Relaxed structures: Al6P5As

One point defect at a time was put into Al6P5As: Al vacancy (site 1 of 6); Al vacancy (site 3 of 6); P vacancy (site 2 of 5). The perfect cell has 48 atoms. Its lattice was held, and the atoms relaxed.

A neutral Al vacancy (site 1 of 6) in Al6P5As (P3m1), 48-atom cell, spin-polarized, relaxed in PBEsol (VASP):
{"group": "P3m1", "cell": {"a": 7.787, "c": 19.067}, "sites": [["Al", "1a", 0, 0, 0.5043], ["Al", "1b", "1/3", "2/3", 0.3292], ["Al", "1b", "1/3", "2/3", 0.8343], ["Al", "1c", "2/3", "1/3", 0.1631], ["Al", "1c", "2/3", "1/3", 0.6718], ["Al", "3d", 0.1665, 0.3331, 0.6697], ["Al", "3d", 0.1666, 0.3333, 0.162], ["Al", "3d", 0.3287, 0.1643, 0.8364], ["Al", "3d", 0.3334, 0.1667, 0.3281], ["Al", "3d", 0.5003, 0.0006, 0.505], ["Al", "3d", 0.5006, 0.0011, 0.9976], ["As", "1a", 0, 0, 0.3754], ["As", "3d", 0.5005, 0.0009, 0.376], ["P", "1a", 0, 0, 0.8802], ["P", "1b", "1/3", "2/3", 0.2051], ["P", "1b", "1/3", "2/3", 0.7098], ["P", "1c", "2/3", "1/3", 0.0391], ["P", "1c", "2/3", "1/3", 0.5466], ["P", "3d", 0.1665, 0.333, 0.5451], ["P", "3d", 0.1678, 0.3356, 0.0383], ["P", "3d", 0.3314, 0.1657, 0.7111], ["P", "3d", 0.3331, 0.1665, 0.2041], ["P", "3d", 0.5002, 0.0004, 0.8739]]}

A neutral Al vacancy (site 3 of 6) in Al6P5As (P3m1), 48-atom cell, spin-polarized, relaxed in PBEsol (VASP):
{"group": "P3m1", "cell": {"a": 7.787, "c": 19.067}, "sites": [["Al", "1a", 0, 0, 0.8343], ["Al", "1b", "1/3", "2/3", 0.1648], ["Al", "1b", "1/3", "2/3", 0.6676], ["Al", "1c", "2/3", "1/3", 0.0012], ["Al", "1c", "2/3", "1/3", 0.5043], ["Al", "3d", 0, 0.5, 0.8344], ["Al", "3d", 0.0018, 0.5009, 0.3293], ["Al", "3d", 0.1657, 0.3315, 0.5014], ["Al", "3d", 0.1666, 0.3331, 0], ["Al", "3d", 0.3301, 0.165, 0.1669], ["Al", "3d", 0.3331, 0.1666, 0.6687], ["As", "1c", "2/3", "1/3", 0.3755], ["As", "3d", 0.1532, 0.3063, 0.3717], ["P", "1a", 0, 0, 0.209], ["P", "1a", 0, 0, 0.7099], ["P", "1b", "1/3", "2/3", 0.0404], ["P", "1b", "1/3", "2/3", 0.5424], ["P", "1c", "2/3", "1/3", 0.876], ["P", "3d", 0.0001, 0.5, 0.2053], ["P", "3d", 0.0003, 0.5001, 0.7097], ["P", "3d", 0.1666, 0.3331, 0.8754], ["P", "3d", 0.332, 0.166, 0.0415], ["P", "3d", 0.3325, 0.1663, 0.5443]]}

A neutral P vacancy (site 2 of 5) in Al6P5As (P3m1), 48-atom cell, spin-polarized, relaxed in PBEsol (VASP):
{"group": "P3m1", "cell": {"a": 7.787, "c": 19.067}, "sites": [["Al", "1a", 0, 0, 0.0057], ["Al", "1a", 0, 0, 0.5032], ["Al", "1b", "1/3", "2/3", 0.2999], ["Al", "1b", "1/3", "2/3", 0.8348], ["Al", "1c", "2/3", "1/3", 0.1655], ["Al", "1c", "2/3", "1/3", 0.6655], ["Al", "3d", 0.0007, 0.5004, 0.0013], ["Al", "3d", 0.0055, 0.5028, 0.4997], ["Al", "3d", 0.1668, 0.3337, 0.6685], ["Al", "3d", 0.17, 0.3401, 0.1712], ["Al", "3d", 0.3328, 0.1664, 0.8351], ["Al", "3d", 0.3373, 0.1686, 0.331], ["As", "1a", 0, 0, 0.3751], ["As", "3d", 0.0179, 0.5089, 0.3694], ["P", "1a", 0, 0, 0.8788], ["P", "1b", "1/3", "2/3", 0.7102], ["P", "1c", "2/3", "1/3", 0.0412], ["P", "1c", "2/3", "1/3", 0.5385], ["P", "3d", 0.0005, 0.5002, 0.8765], ["P", "3d", 0.167, 0.334, 0.5438], ["P", "3d", 0.1691, 0.3382, 0.0456], ["P", "3d", 0.3343, 0.1672, 0.7097], ["P", "3d", 0.3349, 0.1675, 0.2072]]}
